Relaxed structures: Ti2RuNiSb2

Films of Ti2RuNiSb2 with (110) faces were cut to different thicknesses. Each has the bulk's composition, and bare surfaces. The in-plane lattice was held at the bulk's, and all atoms relaxed.

Ti2RuNiSb2 (I-42d), relaxed in r2SCAN+rVV10:
{"group": "I-42d", "cell": {"a": 6.001, "c": 11.966}, "sites": [["Ni", "4a", 0, 0, 0], ["Ru", "4b", 0, 0, 0.5], ["Sb", "8d", 0.2377, 0.25, 0.125], ["Ti", "8d", 0.2457, 0.75, 0.625]]}

The (110) surface of Ti2RuNiSb2 (I-42d), 4.2 Å film, relaxed in r2SCAN:
12
Lattice="7.3574 -0.0007 0 -2.4324 6.9437 0 0 0 15.2172" pbc="T T F"
Sb 6.202 0.898 6.227
Sb 1.251 4.25 6.398
Ru 3.672 0.039 6.705
Ni 6.127 3.46 6.698
Ti -1.272 6.148 6.825
Ti 3.69 2.562 6.861
Ti 0.011 2.562 8.356
Ti 2.407 6.147 8.392
Ru -0.007 0.039 8.512
Ni 2.448 3.46 8.52
Sb 4.93 4.25 8.819
Sb 2.524 0.898 8.99

The (110) surface of Ti2RuNiSb2 (I-42d), 4.2 Å film, relaxed in PBEsol:
12
Lattice="7.3113 0 0 -2.4165 6.9004 0 0 0 15.2172" pbc="T T F"
Sb 6.18 0.9 6.267
Sb 1.209 4.232 6.413
Ru 3.671 0.025 6.685
Ni 6.065 3.453 6.712
Ti 3.675 2.545 6.85
Ti -1.252 6.096 6.813
Ti 0.02 2.545 8.367
Ti 2.403 6.096 8.405
Ru 0.016 0.025 8.532
Ni 2.41 3.453 8.505
Sb 4.865 4.232 8.804
Sb 2.524 0.9 8.95

The (110) surface of Ti2RuNiSb2 (I-42d), 4.2 Å film, relaxed in r2SCAN+rVV10:
12
Lattice="7.3352 -0.0004 0 -2.4248 6.9228 0 0 0 15.2172" pbc="T T F"
Sb 6.188 0.894 6.23
Sb 1.247 4.237 6.397
Ru 3.66 0.039 6.699
Ni 6.106 3.452 6.696
Ti -1.266 6.127 6.823
Ti 3.677 2.557 6.855
Ti 0.009 2.557 8.362
Ti 2.401 6.127 8.395
Ru -0.008 0.039 8.518
Ni 2.439 3.452 8.521
Sb 4.914 4.236 8.82
Sb 2.52 0.895 8.987

The (110) surface of Ti2RuNiSb2 (I-42d), 6.3 Å film, relaxed in r2SCAN:
18
Lattice="7.3574 -0.0007 0 -2.4324 6.9437 0 0 0 17.3323" pbc="T T F"
Sb 6.244 0.891 6.276
Sb 1.311 4.204 6.415
Ru 3.645 0.059 6.722
Ti 3.701 2.491 6.671
Ni -1.19 3.444 6.698
Ti -1.151 6.134 6.706
Sb 4.782 4.373 8.54
Ru 7.341 0.011 8.666
Ti -0.087 2.702 8.661
Ni 2.456 3.476 8.666
Ti 2.346 6.133 8.671
Sb 2.378 0.984 8.792
Ru 6.074 3.484 10.611
Ti -1.245 6.002 10.626
Ni 1.281 6.928 10.634
Ti 3.797 2.626 10.661
Sb 1.39 4.317 10.917
Sb 6.148 0.756 11.057

The (110) surface of Ti2RuNiSb2 (I-42d), 6.3 Å film, relaxed in PBEsol:
18
Lattice="7.3113 0 0 -2.4165 6.9004 0 0 0 17.3323" pbc="T T F"
Sb 6.212 0.893 6.306
Sb 1.298 4.175 6.427
Ru 3.631 0.049 6.704
Ti 3.688 2.492 6.679
Ni -1.196 3.438 6.709
Ti -1.143 6.075 6.718
Sb 4.752 4.342 8.563
Ru 7.289 0.016 8.666
Ti -0.079 2.691 8.672
Ni 2.431 3.461 8.666
Ti 2.329 6.086 8.661
Sb 2.368 0.98 8.769
Ru 6.048 3.457 10.628
Ti -1.217 5.971 10.614
Ni 1.255 6.893 10.623
Ti 3.762 2.596 10.654
Sb 1.383 4.295 10.906
Sb 6.105 0.742 11.026

The (110) surface of Ti2RuNiSb2 (I-42d), 6.3 Å film, relaxed in r2SCAN+rVV10:
18
Lattice="7.3352 -0.0004 0 -2.4248 6.9228 0 0 0 17.3323" pbc="T T F"
Sb 6.227 0.889 6.277
Sb 1.308 4.191 6.418
Ru 3.636 0.056 6.721
Ti 3.692 2.488 6.67
Ni -1.189 3.436 6.699
Ti -1.148 6.112 6.704
Sb 4.768 4.36 8.544
Ru 7.314 0.015 8.666
Ti -0.086 2.696 8.66
Ni 2.447 3.467 8.666
Ti 2.337 6.112 8.673
Sb 2.371 0.981 8.788
Ru 6.059 3.472 10.611
Ti -1.237 5.986 10.628
Ni 1.274 6.909 10.633
Ti 3.782 2.616 10.662
Sb 1.388 4.303 10.915
Sb 6.13 0.751 11.055

The (110) surface of Ti2RuNiSb2 (I-42d), 8.5 Å film, relaxed in r2SCAN:
24
Lattice="7.3574 -0.0007 0 -2.4324 6.9437 0 0 0 19.4474" pbc="T T F"
Sb 6.253 0.876 6.276
Sb 1.314 4.2 6.391
Ru 3.659 0.056 6.702
Ti 3.714 2.515 6.69
Ni -1.189 3.437 6.733
Ti -1.159 6.097 6.729
Ti 2.41 6.132 8.542
Ru 7.352 0.007 8.639
Ti -0.058 2.627 8.604
Ni 2.439 3.481 8.641
Sb 4.822 4.328 8.651
Sb 2.425 0.957 8.801
Sb 1.209 4.429 10.647
Ni 3.655 0.009 10.806
Sb 6.038 0.856 10.796
Ru 6.136 3.479 10.808
Ti -1.274 6.099 10.844
Ti 3.626 2.66 10.906
Ti 0.057 2.626 12.719
Ru 2.443 3.528 12.745
Ni -2.405 6.909 12.715
Ti 2.498 5.987 12.757
Sb 2.53 0.728 13.056
Sb 5.037 4.348 13.171

The (110) surface of Ti2RuNiSb2 (I-42d), 8.5 Å film, relaxed in PBEsol:
24
Lattice="7.3113 0 0 -2.4165 6.9004 0 0 0 19.4474" pbc="T T F"
Sb 6.206 0.886 6.312
Sb 1.297 4.174 6.418
Ru 3.646 0.041 6.706
Ti 3.695 2.514 6.707
Ni -1.195 3.432 6.746
Ti -1.148 6.041 6.739
Ru -0.003 0.007 8.634
Ti -0.05 2.617 8.616
Ni 2.421 3.46 8.649
Ti 2.395 6.081 8.556
Sb 4.793 4.299 8.671
Sb 2.416 0.949 8.795
Sb 1.208 4.399 10.652
Ni 3.63 0.01 10.799
Sb 6.001 0.849 10.777
Ru -1.211 3.457 10.814
Ti -1.258 6.068 10.831
Ti 3.603 2.631 10.891
Ti 0.061 2.591 12.708
Ru 2.438 3.491 12.741
Ti 2.487 5.964 12.741
Ni -2.403 6.883 12.701
Sb 2.505 0.724 13.03
Sb 4.998 4.337 13.136

The (110) surface of Ti2RuNiSb2 (I-42d), 8.5 Å film, relaxed in r2SCAN+rVV10:
24
Lattice="7.3352 -0.0004 0 -2.4248 6.9228 0 0 0 19.4474" pbc="T T F"
Sb 6.237 0.873 6.281
Sb 1.311 4.186 6.397
Ru 3.649 0.053 6.704
Ti 3.704 2.51 6.69
Ni -1.187 3.429 6.735
Ti -1.154 6.075 6.728
Ti 2.402 6.112 8.549
Ru 7.327 0.009 8.643
Ti -0.058 2.621 8.607
Ni 2.431 3.472 8.645
Sb 4.807 4.316 8.654
Sb 2.419 0.954 8.8
Sb 1.207 4.415 10.647
Ni 3.643 0.01 10.803
Sb 6.02 0.854 10.794
Ru 6.115 3.47 10.804
Ti -1.271 6.083 10.84
Ti 3.614 2.651 10.899
Ti 0.059 2.614 12.719
Ru 2.437 3.515 12.743
Ni -2.399 6.89 12.713
Ti 2.491 5.972 12.757
Sb 2.523 0.725 13.051
Sb 5.024 4.334 13.166

The (110) surface of Ti2RuNiSb2 (I-42d), 10.6 Å film, relaxed in r2SCAN:
30
Lattice="7.3574 -0.0007 0 -2.4324 6.9437 0 0 0 21.5625" pbc="T T F"
Sb 6.269 0.869 6.269
Sb 1.333 4.196 6.398
Ru 3.672 0.051 6.688
Ti 3.73 2.509 6.682
Ni -1.169 3.429 6.717
Ti -1.139 6.099 6.703
Ru -0.001 0.009 8.646
Ti -0.053 2.635 8.616
Sb 4.834 4.338 8.619
Ti 2.405 6.131 8.563
Ni 2.455 3.481 8.659
Sb 2.424 0.957 8.768
Sb 1.244 4.411 10.73
Ni 3.637 0.029 10.781
Sb 6.068 0.839 10.832
Ti 3.678 2.647 10.808
Ru 6.102 3.499 10.781
Ti -1.253 6.069 10.754
Sb 2.361 0.867 12.794
Ni 7.346 0.003 12.903
Ti -0.041 2.651 12.947
Ru 2.454 3.47 12.916
Sb 4.891 4.418 12.944
Ti 2.396 6.118 12.999
Ni -1.16 3.442 14.845
Ti 3.687 2.53 14.859
Ti -1.105 6.066 14.88
Ru 1.195 6.932 14.875
Sb 6.301 0.826 15.164
Sb 1.282 4.212 15.294

The (110) surface of Ti2RuNiSb2 (I-42d), 10.6 Å film, relaxed in PBEsol:
30
Lattice="7.3113 0 0 -2.4165 6.9004 0 0 0 21.5625" pbc="T T F"
Sb 6.225 0.875 6.307
Sb 1.318 4.17 6.428
Ru 3.659 0.038 6.701
Ti 3.711 2.504 6.704
Ni -1.176 3.424 6.732
Ti -1.126 6.047 6.722
Ti -0.047 2.624 8.628
Sb 4.801 4.312 8.638
Ti 2.391 6.083 8.587
Ru -0.001 0.011 8.651
Ni 2.436 3.461 8.672
Sb 2.414 0.951 8.774
Sb 1.238 4.381 10.737
Ni 3.616 0.028 10.781
Sb 6.033 0.834 10.826
Ti 3.654 2.625 10.807
Ru 6.068 3.475 10.781
Ti -1.239 6.035 10.755
Sb 2.348 0.857 12.789
Ni 7.297 0.007 12.891
Ti -0.045 2.627 12.934
Ru 2.436 3.447 12.912
Sb 4.859 4.394 12.925
Ti 2.391 6.083 12.976
Ti 3.679 2.514 14.841
Ni -1.172 3.428 14.83
Ti -1.106 6.02 14.859
Ru 1.204 6.884 14.862
Sb 6.259 0.828 15.134
Sb 1.262 4.186 15.255

The (110) surface of Ti2RuNiSb2 (I-42d), 10.6 Å film, relaxed in r2SCAN+rVV10:
30
Lattice="7.3352 -0.0004 0 -2.4248 6.9228 0 0 0 21.5625" pbc="T T F"
Sb 6.252 0.866 6.277
Sb 1.33 4.181 6.406
Ru 3.663 0.049 6.693
Ti 3.72 2.504 6.685
Ni -1.168 3.421 6.722
Ti -1.134 6.076 6.706
Ti -0.052 2.628 8.621
Sb 4.819 4.325 8.624
Ti 2.398 6.111 8.572
Ru -0.004 0.01 8.653
Ni 2.447 3.471 8.665
Sb 2.418 0.954 8.771
Sb 1.24 4.398 10.73
Ni 3.626 0.029 10.781
Sb 6.049 0.837 10.832
Ti 3.664 2.639 10.807
Ru 6.084 3.489 10.781
Ti -1.249 6.053 10.755
Sb 2.354 0.864 12.792
Ni 7.323 0.004 12.898
Ti -0.042 2.642 12.941
Ru 2.444 3.461 12.91
Sb 4.876 4.406 12.938
Ti 2.391 6.101 12.99
Ni -1.159 3.433 14.84
Ti 3.681 2.522 14.856
Ti -1.103 6.046 14.878
Ru 1.195 6.911 14.87
Sb 6.284 0.824 15.156
Sb 1.28 4.197 15.285
